Monoclinic CaMnTe2 from first principles

The starting structure is that of MnSe (Fm-3m), with half of the Mn replaced by Ca and Se replaced by Te in one ordered arrangement.

How was it computed?
Structure relaxed by PBE in the program VASP. Also run on that structure: the hybrid HSE03 (VASP) and r2SCAN (VASP). Relaxed separately: the machine-learned potential SevenNet-l3i5.

Computing times, on virtual CPUs of a shared server
Method | k-points | One run
PBE (VASP) | 6×3×3 | 3.9 min on 2 CPUs
r2SCAN (VASP) | 6×3×3 | 6.8 min on 2 CPUs
HSE03 (VASP) | 3×2×2 | 5.6 min on 6 CPUs
SevenNet-l3i5 | n/a | under 1 s on 1 CPU
One run is the wall time to compute the 8-atom cell from scratch, at fixed geometry with those k-points, plus any analysis of its bands, orbitals and charges, which differs between methods.

The relaxed crystal lies within 0.1 Å of the higher symmetry R-3m. In a test of crystals so near a higher symmetry, about one in twenty had stopped over 1 meV per atom short of its minimum. Spin-orbit coupling is left out of the properties listed below, though the crystal holds Te. The formation energy's elemental references include antiferromagnetic fcc Mn. Bulk CaMnTe2 was computed with one antiparallel order, which can lower its symmetry. At its relaxed geometry under PBE, the parallel order ends about 25 meV per magnetic atom higher, and no other order was tried.

Where are the atoms?
The crystal is monoclinic, C2/m (No. 12), with a = 7.509 Å, b = 4.306 Å, c = 7.493 Å, β = 109.6°. Its sites are Ca 2d (0, 1/2, 1/2); Mn 2a (0, 0, 0); Te 4i (0.739, 0, 0.222). Ca has 6 Te at 3.17 to 3.18 Å; Mn has 6 Te at 2.94 to 2.96 Å.

What is known of its stability?
At 0 K, SevenNet-l3i5 finds no imaginary vibration in a supercell of 16 atoms.

What does the calculation predict?
Property | Method and value
Band gap (eV) | PBE gives 0.61, HSE03 gives 1.88, r2SCAN gives 1.29
Formation energy (eV/atom) | PBE gives −0.816, SevenNet-l3i5 gives −0.819
Volume per atom (Å³) | PBE gives 28.53, SevenNet-l3i5 gives 28.98
Bulk modulus (GPa) | SevenNet-l3i5 gives 38
Harmonic-mean hole mass (m_e) | PBE gives 0.39, r2SCAN gives 0.43

In PBE the gap is indirect; the valence edge is mainly Te p and Mn d; the conduction edge is mainly Mn d.